Relaxed structures: FeCo2Pt

Films of FeCo2Pt with (110) faces were cut to different thicknesses. Each has the bulk's composition, and bare surfaces. Indices refer to the conventional cell of the ordered crystal (Pmmm). On the tetragonal axes of the simpler crystal in which Fe and Pt aren't told apart, (110) is of the type {101}. The in-plane lattice was held at the bulk's, and all atoms relaxed.

The (110) surface of FeCo2Pt (Pmmm), 4.2 Å film, spin-polarized, relaxed in PBEsol:
8
Lattice="5.202 0 0 0 4.3793 0 0 0 15.0984" pbc="T T F"
Pt 0 2.814 6.463
Fe 2.601 2.785 6.512
Co 1.381 0.597 6.62
Co 3.821 0.597 6.62
Co 1.381 3.47 8.478
Co 3.821 3.47 8.478
Pt 0 1.253 8.635
Fe 2.601 1.281 8.586

The (110) surface of FeCo2Pt (Pmmm), 6.3 Å film, spin-polarized, relaxed in PBEsol:
12
Lattice="5.202 0 0 0 4.3793 0 0 0 17.1967" pbc="T T F"
Pt 0 2.803 6.492
Fe 2.601 2.785 6.493
Co 1.393 0.57 6.575
Co 3.809 0.57 6.575
Pt 0 1.252 8.598
Fe 2.601 1.252 8.598
Co 1.423 3.441 8.598
Co 3.779 3.441 8.598
Co 1.393 1.933 10.622
Co 3.809 1.933 10.622
Pt 0 4.08 10.704
Fe 2.601 4.098 10.703

The (110) surface of FeCo2Pt (Pmmm), 8.4 Å film, spin-polarized, relaxed in PBEsol:
16
Lattice="5.202 0 0 0 4.3793 0 0 0 19.2951" pbc="T T F"
Pt 0 2.808 6.466
Fe 2.601 2.789 6.488
Co 1.393 0.592 6.617
Co 3.809 0.592 6.617
Co 1.407 3.488 8.519
Co 3.796 3.488 8.519
Pt 0 1.311 8.631
Fe 2.601 1.321 8.631
Pt 0 4.007 10.664
Fe 2.601 3.997 10.664
Co 1.407 1.83 10.776
Co 3.796 1.83 10.776
Co 1.393 0.347 12.678
Co 3.809 0.347 12.678
Pt 0 2.511 12.829
Fe 2.601 2.529 12.807
